Monoclinic Zr6Al2GaC3 from first principles

Zr6Al2GaC3 was derived from Zr2GaC (R-3m) by replacing 66.7% of the Ga by Al in an ordered pattern.

Method
The DFT code relaxed the cell in r2SCAN, with the DFT code's soft PAW datasets, plane waves to 500 eV, Gaussian smearing of 0.1 eV. A copy was also relaxed with the hybrid HSE06, PBEsol and the machine-learned potential PET-OMAD-S.

Computing times, on virtual CPUs of a shared AMD EPYC server
Method | k-points | One run
r2SCAN | 6×6×4 | 74 s on 1 CPU
PBEsol | 6×6×4 | 49 s on 1 CPU
HSE03 | 6×6×4 | 74 s on 4 CPUs
HSE06 | 6×6×4 | 77 s on 4 CPUs
PET-OMAD-S | n/a | under 1 s on 1 CPU
One run is the wall time to compute the 12-atom cell from scratch, at fixed geometry with those k-points, plus any analysis of its bands, orbitals and charges, which differs between methods.

The formation energy's elemental references include diamond-cubic C. HSE06 tends to make a metal's bands too wide and its moments too large, so a GGA is often nearer to measurement. The density of states is a broadened average over interpolated bands, and can be 20% or more from the value at the Fermi level itself.

Structure
Monoclinic, C2/m (No. 12), with a = 5.753 Å, b = 9.962 Å, c = 7.441 Å, β = 104.9°
C 4h (0, 0.333, 1/2), 2c (0, 0, 1/2)
Al 4g (0, 0.167, 0)
Ga 2b (0, 1/2, 0)
Zr 8j (0.274, 0.334, 0.323), 4i (0.276, 0, 0.323)

Properties
Property | r2SCAN | HSE06 | PBEsol | PET-OMAD-S
Formation energy (eV/atom) | −0.782 | −0.800 | −0.721 | −0.738
Volume per atom (Å³) | 17.17 | 17.05 | 16.77 | 16.75
Bulk modulus (GPa) | n/a | n/a | 129 | 114
Density of states within 0.4 eV of E_F (states/eV per atom) | 0.35 | 0.28 | 0.42 | n/a
Shear modulus (GPa) | n/a | n/a | 76 | 74
Debye temperature from elasticity (K) | n/a | n/a | 466 | 459

It has no band gap in r2SCAN, and the states at the Fermi level are mainly Zr d. It has none in HSE03 or HSE06 either.

Stability
At 0 K, r2SCAN finds no imaginary vibration at the zone centre. Its r2SCAN energy of mixing from Zr2GaC and Zr2AlC in the R-3m structure is +5 meV/atom.